Relaxed structures: Li2AuGa

In Li2AuGa, every Au atom was replaced by Rh or Pt. Each began in the structure of Li2AuGa, and the atoms and the lattice relaxed within its symmetry.

Li2AuGa (F-43m), relaxed in PBE (GPAW):
{"group": "F-43m", "cell": {"a": 6.254}, "sites": [["Au", "4c", 0.25, 0.25, 0.25], ["Ga", "4a", 0, 0, 0], ["Li", "4b", 0, 0, 0.5], ["Li", "4d", 0.25, 0.25, 0.75]]}

Li2AuGa (F-43m), relaxed in LDA (VASP):
{"group": "F-43m", "cell": {"a": 6.061}, "sites": [["Au", "4c", 0.25, 0.25, 0.25], ["Ga", "4a", 0, 0, 0], ["Li", "4b", 0, 0, 0.5], ["Li", "4d", 0.25, 0.25, 0.75]]}

Li2AuGa (F-43m), relaxed in r2SCAN+rVV10 (VASP):
{"group": "F-43m", "cell": {"a": 6.144}, "sites": [["Au", "4c", 0.25, 0.25, 0.25], ["Ga", "4a", 0, 0, 0], ["Li", "4b", 0, 0, 0.5], ["Li", "4d", 0.25, 0.25, 0.75]]}

Li2RhGa (F-43m), relaxed in PBE (GPAW):
{"group": "F-43m", "cell": {"a": 6.015}, "sites": [["Ga", "4a", 0, 0, 0], ["Li", "4b", 0, 0, 0.5], ["Li", "4d", 0.25, 0.25, 0.75], ["Rh", "4c", 0.25, 0.25, 0.25]]}

Li2RhGa (F-43m), relaxed in LDA (VASP):
{"group": "F-43m", "cell": {"a": 5.842}, "sites": [["Ga", "4a", 0, 0, 0], ["Li", "4b", 0, 0, 0.5], ["Li", "4d", 0.25, 0.25, 0.75], ["Rh", "4c", 0.25, 0.25, 0.25]]}

Li2RhGa (F-43m), relaxed in r2SCAN+rVV10 (VASP):
{"group": "F-43m", "cell": {"a": 5.92}, "sites": [["Ga", "4a", 0, 0, 0], ["Li", "4b", 0, 0, 0.5], ["Li", "4d", 0.25, 0.25, 0.75], ["Rh", "4c", 0.25, 0.25, 0.25]]}

Li2PtGa (F-43m), relaxed in LDA (VASP):
{"group": "F-43m", "cell": {"a": 5.921}, "sites": [["Ga", "4a", 0, 0, 0], ["Li", "4b", 0, 0, 0.5], ["Li", "4d", 0.25, 0.25, 0.75], ["Pt", "4c", 0.25, 0.25, 0.25]]}

Li2PtGa (F-43m), relaxed in r2SCAN+rVV10 (VASP):
{"group": "F-43m", "cell": {"a": 5.988}, "sites": [["Ga", "4a", 0, 0, 0], ["Li", "4b", 0, 0, 0.5], ["Li", "4d", 0.25, 0.25, 0.75], ["Pt", "4c", 0.25, 0.25, 0.25]]}

Li2RhGa (F-43m), held on the lattice of Li2AuGa, relaxed in PBE (GPAW):
{"group": "F-43m", "cell": {"a": 6.254}, "sites": [["Ga", "4a", 0, 0, 0], ["Li", "4b", 0, 0, 0.5], ["Li", "4d", 0.25, 0.25, 0.75], ["Rh", "4c", 0.25, 0.25, 0.25]]}

Li2RhGa (F-43m), held on the lattice of Li2AuGa, relaxed in LDA (VASP):
{"group": "F-43m", "cell": {"a": 6.061}, "sites": [["Ga", "4a", 0, 0, 0], ["Li", "4b", 0, 0, 0.5], ["Li", "4d", 0.25, 0.25, 0.75], ["Rh", "4c", 0.25, 0.25, 0.25]]}

Li2RhGa (F-43m), held on the lattice of Li2AuGa, relaxed in r2SCAN+rVV10 (VASP):
{"group": "F-43m", "cell": {"a": 6.144}, "sites": [["Ga", "4a", 0, 0, 0], ["Li", "4b", 0, 0, 0.5], ["Li", "4d", 0.25, 0.25, 0.75], ["Rh", "4c", 0.25, 0.25, 0.25]]}

Li2RhGa (F-43m), held on the lattice of Li2AuGa, relaxed in PBEsol (SIESTA):
{"group": "F-43m", "cell": {"a": 6.162}, "sites": [["Ga", "4a", 0, 0, 0], ["Li", "4b", 0, 0, 0.5], ["Li", "4d", 0.25, 0.25, 0.75], ["Rh", "4c", 0.25, 0.25, 0.25]]}
